TiCrN2 (P-3m1)

The starting structure is that of TiN (Fm-3m), with 1/2 of the Ti replaced by Cr in one ordered arrangement.

Method
We optimised the atoms and lattice with plane-wave PBEsol in VASP, keeping the symmetry. We then ran r2SCAN (VASP) on the result. For comparison we relaxed it with the machine-learned potential PET-OMat-S.

Computing times, on virtual CPUs of a shared server
Method | k-points | One run
PBEsol (VASP) | 13×13×2 | 2.7 min on 4 CPUs
r2SCAN (VASP) | 13×13×2 | 18 min on 2 CPUs
PET-OMat-S | n/a | under 1 s on 1 CPU
One run is the wall time to compute the 12-atom cell from scratch, at fixed geometry with those k-points, plus any analysis of its bands, orbitals and charges, which differs between methods.

The density of states is a broadened average over interpolated bands, and can be 20% or more from the value at the Fermi level itself. The spins were started parallel, and another order may lie lower.

Properties
Property | PBEsol | PET-OMat-S | r2SCAN
Formation energy (eV/atom) | −1.231 | −1.112 | n/a
Spin moment per atom (μB) | 0.55 | n/a | 0.66
Volume per atom (Å³) | 8.88 | 9.20 | n/a
Bulk modulus (GPa) | n/a | 226 | n/a
Density of states within 0.4 eV of E_F (states/eV per atom) | 0.61 | n/a | 0.30

It has no band gap in PBEsol, and the states at the Fermi level are mainly Cr d and Ti d.

Stability
At 0 K, PET-OMat-S finds no imaginary vibration in a supercell of 48 atoms.

Structure
The crystal is trigonal (P-3m1). Its primitive cell in extended XYZ format, in Å:
12
Lattice="-1.4776 -2.5592 0 2.9551 0 0 0 0 14.0975" pbc="T T T"
N 0 -1.706 1.223
N 1.478 -0.853 12.874
N 0 0 10.454
N 0 -1.706 8.191
N 1.478 -0.853 5.907
N 0 0 3.644
Ti 1.478 -0.853 2.45
Ti 0 0 0
Ti 0 -1.706 11.647
Cr 1.478 -0.853 9.373
Cr 0 0 7.049
Cr 0 -1.706 4.725